Relaxed structures: SbGaO2S

In SbGaO2S, a fraction x of the S atoms was replaced by Se. Every composition used one cell of 10 atoms with 2 of these sites, and the atoms and the lattice relaxed.

SbGaO2S (P4mm), relaxed in GAM (VASP):
{"group": "P4mm", "cell": {"a": 3.793, "c": 5.747}, "sites": [["Ga", "1b", 0.5, 0.5, 0.3829], ["O", "2c", 0, 0.5, 0.2405], ["S", "1b", 0.5, 0.5, 0.7639], ["Sb", "1a", 0, 0, 0.0208]]}

Sb2Ga2O4SeS (I4mm), unstable to distortion according to a learned potential, relaxed in PBEsol+D3(BJ) (GPAW):
{"group": "I4mm", "cell": {"a": 5.28, "c": 11.235}, "sites": [["Ga", "2a", 0, 0, 0.1834], ["Ga", "2a", 0, 0, 0.6901], ["O", "8c", 0.2491, 0.2491, 0.6211], ["S", "2a", 0, 0, 0.8893], ["Sb", "4b", 0, 0.5, 0.0061], ["Se", "2a", 0, 0, 0.3893]]}

Sb2Ga2O4SeS (I4mm), unstable to distortion according to a learned potential, relaxed in GAM (VASP):
{"group": "I4mm", "cell": {"a": 5.394, "c": 11.795}, "sites": [["Ga", "2a", 0, 0, 0.1862], ["Ga", "2a", 0, 0, 0.6927], ["O", "8c", 0.2498, 0.2498, 0.6202], ["S", "2a", 0, 0, 0.8793], ["Sb", "4b", 0, 0.5, 0.0133], ["Se", "2a", 0, 0, 0.3833]]}

Sb2Ga2O4SeS (I4mm), unstable to distortion according to a learned potential, relaxed in r2SCAN (VASP):
{"group": "I4mm", "cell": {"a": 5.296, "c": 11.424}, "sites": [["Ga", "2a", 0, 0, 0.1834], ["Ga", "2a", 0, 0, 0.6895], ["O", "8c", 0.2496, 0.2496, 0.622], ["S", "2a", 0, 0, 0.8839], ["Sb", "4b", 0, 0.5, 0.0092], ["Se", "2a", 0, 0, 0.3855]]}

Sb2Ga2O4SeS (I4mm), unstable to distortion according to a learned potential, relaxed in HSE06 (VASP):
{"group": "I4mm", "cell": {"a": 5.282, "c": 11.41}, "sites": [["Ga", "2a", 0, 0, 0.1833], ["Ga", "2a", 0, 0, 0.6896], ["O", "8c", 0.2496, 0.2496, 0.6218], ["S", "2a", 0, 0, 0.8844], ["Sb", "4b", 0, 0.5, 0.0092], ["Se", "2a", 0, 0, 0.3859]]}

SbGaO2Se (P4mm), relaxed in PBEsol (VASP):
{"group": "P4mm", "cell": {"a": 3.753, "c": 5.795}, "sites": [["Ga", "1b", 0.5, 0.5, 0.3685], ["O", "2c", 0, 0.5, 0.2442], ["Sb", "1a", 0, 0, 0.0187], ["Se", "1b", 0.5, 0.5, 0.773]]}

SbGaO2Se (P4mm), relaxed in PBEsol+D3(BJ) (GPAW):
{"group": "P4mm", "cell": {"a": 3.746, "c": 5.741}, "sites": [["Ga", "1b", 0.5, 0.5, 0.3701], ["O", "2c", 0, 0.5, 0.2422], ["Sb", "1a", 0, 0, 0.0174], ["Se", "1b", 0.5, 0.5, 0.7767]]}

SbGaO2Se (P4mm), relaxed in r2SCAN (VASP):
{"group": "P4mm", "cell": {"a": 3.759, "c": 5.836}, "sites": [["Ga", "1b", 0.5, 0.5, 0.3693], ["O", "2c", 0, 0.5, 0.2439], ["Sb", "1a", 0, 0, 0.0229], ["Se", "1b", 0.5, 0.5, 0.7686]]}
